Crystal record: Ca6CuAu2Bi3 (Immm)

Ca6CuAu2Bi3 was built from Ca2AuBi (Fm-3m) by replacing 33.3% of the Au by Cu in an ordered pattern.

How was it computed?
Structure relaxed by r2SCAN in our DFT code. Relaxed separately: PBEsol (our DFT code) and the machine-learned potential PET-OMat-S.

Computing times, on virtual CPUs of a shared AMD EPYC server
Method | k-points | One run
r2SCAN (our DFT code) | 5×5×5 | 1.8 min on 1 CPU
r2SCAN (VASP) | 5×5×5 | not given
PBEsol (our DFT code) | 5×5×5 | 79 s on 1 CPU
r2SCAN+D4 (VASP) | 5×5×5 | not given
HISS (our DFT code) | 3×3×3 | 66 s on 2 CPUs
HSE06 (VASP) | 3×3×3 | not given
PET-OMat-S | n/a | under 1 s on 1 CPU
One run is the wall time to compute the 12-atom cell from scratch, at fixed geometry with those k-points, plus any analysis of its bands, orbitals and charges, which differs between methods. Semilocal runs correct the energies, forces and stresses of HISS (our DFT code) for a coarse k-mesh, and a single run's time leaves them out.

Spin-orbit coupling is left out of the properties listed below, though the crystal holds Bi. A review of the runs doubts the band gap from HSE06 (VASP) and HISS (our DFT code), as the k-points may have missed a band edge, or a crossing of bands.

Where are the atoms?
data_Ca6CuAu2Bi3
_symmetry_space_group_name_H-M 'Immm'
_symmetry_Int_Tables_number 71
_cell_length_a 5.339
_cell_length_b 7.56
_cell_length_c 16.04
_cell_angle_alpha 90
_cell_angle_beta 90
_cell_angle_gamma 90
loop_
_atom_site_label
_atom_site_fract_x
_atom_site_fract_y
_atom_site_fract_z
Ca1 0 0.2487 0.5
Ca2 0 0.2508 0.1673
Cu1 0 0 0
Au1 0 0 0.3312
Bi1 0 0.5 0
Bi2 0.5 0 0.164

What does the calculation predict?
Band gap (eV): r2SCAN gives 0.07, PBEsol gives 0.00
Formation energy (eV/atom): r2SCAN gives −0.792, PBEsol gives −0.709, PET-OMat-S gives −0.702
Volume per atom (Å³): r2SCAN gives 26.98, PBEsol gives 26.01, PET-OMat-S gives 27.61
Bulk modulus (GPa): PBEsol gives 46, PET-OMat-S gives 38
Shear modulus (GPa): PBEsol gives 27, PET-OMat-S gives 21

The r2SCAN gap is so narrow that the bands may be crossed or inverted.

What is known of its stability?
At 0 K, r2SCAN finds no imaginary vibration at the zone centre, though r2SCAN in the program VASP finds it unstable, with imaginary vibration at the zone centre (down to 31i cm⁻¹).